Relaxed structures: TiNbGe2Si2

Films of TiNbGe2Si2 with (100) faces were cut to different thicknesses. Each has the bulk's composition, and bare surfaces. Indices refer to the conventional cell of the ordered crystal (C2). The in-plane lattice was held at the bulk's, and all atoms relaxed.

The (100) surface of TiNbGe2Si2 (C2), 4.3 Å film, relaxed in PBEsol (GPAW):
12
Lattice="4.989 0 0 0 8.4181 0 0 0 15.1267" pbc="T T F"
Si 0.941 4.542 6.29
Ge 3.889 2.655 6.409
Si 2.948 5.95 6.364
Ge 1.326 7.921 6.388
Ti 3.82 0.043 6.785
Nb 1.421 2.038 7.071
Nb 4.977 6.247 8.056
Ti 2.577 4.252 8.342
Ge 0.083 3.712 8.739
Ge 2.508 6.864 8.718
Si 0.468 0.333 8.837
Si 3.45 1.741 8.763

The (100) surface of TiNbGe2Si2 (C2), 6.4 Å film, relaxed in PBEsol (GPAW):
18
Lattice="4.989 0 0 0 8.4181 0 0 0 17.2535" pbc="T T F"
Ge 3.767 2.725 6.316
Ge 1.293 7.787 6.347
Ti 3.815 0.034 6.573
Nb 1.305 2.08 6.599
Si 1.11 4.765 6.553
Si 3.54 5.747 6.576
Si 0.107 0.718 8.627
Si 2.602 1.386 8.627
Ge 0.107 3.439 8.627
Ti 2.602 4.217 8.627
Nb 0.107 6.282 8.627
Ge 2.602 7.134 8.627
Ti 1.388 0.034 10.681
Nb 3.898 2.08 10.654
Si 4.094 4.765 10.701
Si 1.664 5.747 10.678
Ge 1.437 2.725 10.938
Ge 3.911 7.787 10.906

The (100) surface of TiNbGe2Si2 (C2), 8.5 Å film, relaxed in PBEsol (GPAW):
24
Lattice="4.989 0 0 0 8.4181 0 0 0 19.3802" pbc="T T F"
Ge 3.77 2.653 6.326
Si 1.132 4.716 6.435
Ge 1.314 7.821 6.396
Si 3.333 5.841 6.543
Ti 3.833 0.02 6.646
Nb 1.311 2.057 6.654
Ge 0.056 3.466 8.532
Nb 0.104 6.274 8.468
Ti 2.598 4.232 8.556
Si 0.204 0.733 8.671
Si 2.715 1.36 8.675
Ge 2.581 7.126 8.689
Ge 1.429 2.917 10.692
Si 3.806 4.942 10.709
Si 1.295 5.569 10.705
Ti 1.412 0.023 10.824
Ge 3.954 7.675 10.848
Nb 3.906 2.065 10.913
Ti 0.177 4.229 12.734
Nb 2.699 6.266 12.727
Si 0.678 1.632 12.837
Si 2.878 0.507 12.945
Ge 2.697 3.612 12.984
Ge 0.24 6.862 13.055
